Relaxed structures: ZnS

One point defect at a time was put into ZnS: S vacancy (site 1 of 3); S vacancy (site 3 of 3); Zn vacancy (site 3 of 3). The perfect cell has 36 atoms. Its lattice was held, and the atoms relaxed.

A neutral S vacancy (site 1 of 3) in ZnS (P63mc), 36-atom cell, relaxed in PBEsol (GPAW):
35
Lattice="0 6.5554 0 -5.6772 -3.2777 0 0 0 18.5699" pbc="T T T"
Zn -3.484 0.173 0.046
S -5.621 -3.19 2.14
S -1.788 3.283 2.14
S -3.748 0.021 2.299
Zn -3.723 2.267 2.967
Zn -1.79 5.475 2.967
Zn -5.663 -1.085 3.088
S -3.76 2.209 5.322
S -1.859 5.472 5.322
S -5.653 -1.079 5.396
Zn -5.651 1.121 6.16
Zn -1.885 1.097 6.156
Zn -3.746 4.379 6.16
S -3.8 -2.194 8.496
S -1.91 1.082 8.497
S -0.016 4.361 8.496
Zn -3.805 -0.012 9.311
Zn -1.915 3.27 9.314
Zn -0.018 6.54 9.314
S -3.835 -0.029 11.651
S -1.975 3.26 11.657
S -0.057 6.493 11.657
Zn -1.929 1.071 12.438
Zn -3.884 -2.201 12.484
Zn -0.063 4.292 12.484
S -3.964 -2.196 14.828
S -1.948 1.06 14.765
S -0.099 4.22 14.828
Zn -1.995 -1.145 15.464
Zn -3.881 2.122 15.464
Zn -0.167 2.088 15.967
S -3.782 2.284 17.779
S -1.805 5.416 17.779
Zn -0.059 0.427 18.314
Zn -1.552 3.013 18.314

A neutral S vacancy (site 3 of 3) in ZnS (P63mc), 36-atom cell, relaxed in PBEsol (GPAW):
{"group": "P31m", "cell": {"a": 6.555, "c": 18.57}, "sites": [["S", "1a", 0, 0, 0.1248], ["S", "2b", "1/3", "2/3", 0.1248], ["S", "2b", "1/3", "2/3", 0.6251], ["S", "3c", 0, 0.3345, 0.9545], ["S", "3c", 0, 0.337, 0.2947], ["S", "3c", 0, 0.6721, 0.7847], ["S", "3c", 0, 0.6794, 0.4647], ["Zn", "1a", 0, 0, 0.5288], ["Zn", "1a", 0, 0, 0.998], ["Zn", "2b", "1/3", "2/3", 0.5], ["Zn", "2b", "1/3", "2/3", 0.9988], ["Zn", "3c", 0, 0.3337, 0.1687], ["Zn", "3c", 0, 0.3357, 0.8284], ["Zn", "3c", 0, 0.6727, 0.3385], ["Zn", "3c", 0, 0.701, 0.6579]]}
